Crystal record: Ni2HgSi (P4/mmm)

The starting structure is that of NiAl (Pm-3m), with Al replaced by equal parts of Hg and Si in one ordered arrangement.

The geometry is from PBE (VASP, 450 eV cutoff) under symmetry constraints. Values from the machine-learned potential PET-OMat-S follow a separate relaxation.

Computing times, on virtual CPUs of a shared server
Method | k-points | One run
PBE (VASP) | 13×13×6 | 44 s on 1 CPU
PET-OMat-S | n/a | under 1 s on 1 CPU
One run is the wall time to compute the 4-atom cell from scratch, at fixed geometry with those k-points, plus any analysis of its bands, orbitals and charges, which differs between methods.

The density of states is a broadened average over interpolated bands, and can be 20% or more from the value at the Fermi level itself. The properties listed below are for a state with no moment on Ni. The Fermi velocity is from interpolated bands, which at times puts it 10 to 20% too low.

The crystal is tetragonal (P4/mmm). Its primitive cell in JSON:
{"lattice_angstrom": [[2.8529, 0.0, 0.0], [0.0, 2.8529, 0.0], [0.0, 0.0, 6.6725]], "species": ["Si", "Ni", "Ni", "Hg"], "fractional": [[0.5, 0.5, 0.5], [0.0, 0.0, 0.6905], [0.0, 0.0, 0.3095], [0.5, 0.5, 0.0]]}

Formation energy (eV/atom): PBE gives −0.195, PET-OMat-S gives −0.183
Volume per atom (Å³): PBE gives 13.58, PET-OMat-S gives 13.49
Bulk modulus (GPa): PBE gives 135, PET-OMat-S gives 132
Density of states at E_F (states/eV per atom): PBE gives 0.35
Shear modulus (GPa): PBE gives 42, PET-OMat-S gives 39
Debye temperature from elasticity (K): PBE gives 279, PET-OMat-S gives 270
Highest phonon at Γ (cm⁻¹): PBE gives 311, PET-OMat-S gives 319
Mean Fermi velocity (10⁵ m/s): PBE gives 6.0

It has no band gap in PBE, and the states at the Fermi level are mainly Ni d.

At 0 K, PBE finds no imaginary vibration at the zone centre.